Relaxed structures: Mg2CdSn5O8

In Mg2CdSn5O8, every O atom was replaced by S or Se. Each began in the structure of Mg2CdSn5O8, and the atoms and the lattice relaxed within its symmetry.

Mg2CdSn5O8 (Pm), unstable to distortion according to a learned potential, relaxed in rev-vdW-DF2 (VASP):
{"group": "Pm", "cell": {"a": 8.066, "b": 3.653, "c": 9.816, "beta": 103.83}, "sites": [["Cd", "1b", 0.9662, 0.5, 0.1141], ["Mg", "1a", 0.5503, 0, 0.4481], ["Mg", "1b", 0.8277, 0.5, 0.5289], ["O", "1a", 0.3145, 0, 0.4866], ["O", "1a", 0.4292, 0, 0.0072], ["O", "1a", 0.8041, 0, 0.4463], ["O", "1a", 0.9231, 0, 0.9731], ["O", "1b", 0.0661, 0.5, 0.5001], ["O", "1b", 0.1949, 0.5, 0.0147], ["O", "1b", 0.5853, 0.5, 0.5378], ["O", "1b", 0.6762, 0.5, 0.0272], ["Sn", "1a", 0.0452, 0, 0.381], ["Sn", "1a", 0.1456, 0, 0.8841], ["Sn", "1a", 0.6483, 0, 0.893], ["Sn", "1b", 0.36, 0.5, 0.6278], ["Sn", "1b", 0.4632, 0.5, 0.1301]]}

Mg2CdSn5O8 (Pm), unstable to distortion according to a learned potential, relaxed in LDA (CP2K):
{"group": "Pm", "cell": {"a": 7.926, "b": 3.595, "c": 9.575, "beta": 104.13}, "sites": [["Cd", "1b", 0.9686, 0.5, 0.12], ["Mg", "1a", 0.5465, 0, 0.4375], ["Mg", "1b", 0.8329, 0.5, 0.5465], ["O", "1a", 0.312, 0, 0.4871], ["O", "1a", 0.4278, 0, 0.0012], ["O", "1a", 0.8088, 0, 0.4546], ["O", "1a", 0.9242, 0, 0.975], ["O", "1b", 0.0691, 0.5, 0.5036], ["O", "1b", 0.1936, 0.5, 0.011], ["O", "1b", 0.5808, 0.5, 0.5347], ["O", "1b", 0.6759, 0.5, 0.023], ["Sn", "1a", 0.0424, 0, 0.3854], ["Sn", "1a", 0.1412, 0, 0.88], ["Sn", "1a", 0.6502, 0, 0.8879], ["Sn", "1b", 0.3632, 0.5, 0.629], ["Sn", "1b", 0.4628, 0.5, 0.1236]]}

Mg2CdSn5Se8 (Pm), relaxed in LDA (CP2K):
{"group": "Pm", "cell": {"a": 9.821, "b": 4.062, "c": 11.116, "beta": 109.04}, "sites": [["Cd", "1b", 0.9931, 0.5, 0.9744], ["Mg", "1a", 0.5075, 0, 0.5346], ["Mg", "1b", 0.5898, 0.5, 0.8053], ["Se", "1a", 0.0064, 0, 0.4774], ["Se", "1a", 0.401, 0, 0.7223], ["Se", "1a", 0.418, 0, 0.2885], ["Se", "1a", 0.8013, 0, 0.9217], ["Se", "1b", 0.0194, 0.5, 0.2138], ["Se", "1b", 0.1263, 0.5, 0.8113], ["Se", "1b", 0.5561, 0.5, 0.0368], ["Se", "1b", 0.6753, 0.5, 0.5958], ["Sn", "1a", 0.3548, 0, 0.9575], ["Sn", "1a", 0.817, 0, 0.1791], ["Sn", "1a", 0.9314, 0, 0.6945], ["Sn", "1b", 0.1896, 0.5, 0.4787], ["Sn", "1b", 0.613, 0.5, 0.3083]]}
